Relaxed structures: La5Pb3Cl

One point defect at a time was put into La5Pb3Cl: Cl vacancy; Pb vacancy; N interstitial. The perfect cell has 36 atoms. Its lattice was held, and the atoms relaxed.

La5Pb3Cl (P63/mcm), relaxed in PBEsol:
{"group": "P6_3/mcm", "cell": {"a": 9.611, "c": 6.839}, "sites": [["Cl", "2b", 0, 0, 0], ["La", "4d", "1/3", "2/3", 0], ["La", "6g", 0, 0.2579, 0.25], ["Pb", "6g", 0, 0.3867, 0.75]]}

A neutral Cl vacancy in La5Pb3Cl (P63/mcm), 36-atom cell, spin-polarized, relaxed in PBEsol:
{"group": "P-31m", "cell": {"a": 9.611, "c": 13.678}, "sites": [["Cl", "1b", 0, 0, 0.5], ["Cl", "2e", 0, 0, 0.247], ["La", "2c", "1/3", "2/3", 0], ["La", "2d", "1/3", "2/3", 0.5], ["La", "4h", "1/3", "2/3", 0.2484], ["La", "6k", 0, 0.2529, 0.879], ["La", "6k", 0, 0.2554, 0.3738], ["Pb", "6k", 0, 0.3873, 0.1244], ["Pb", "6k", 0, 0.3881, 0.6248]]}
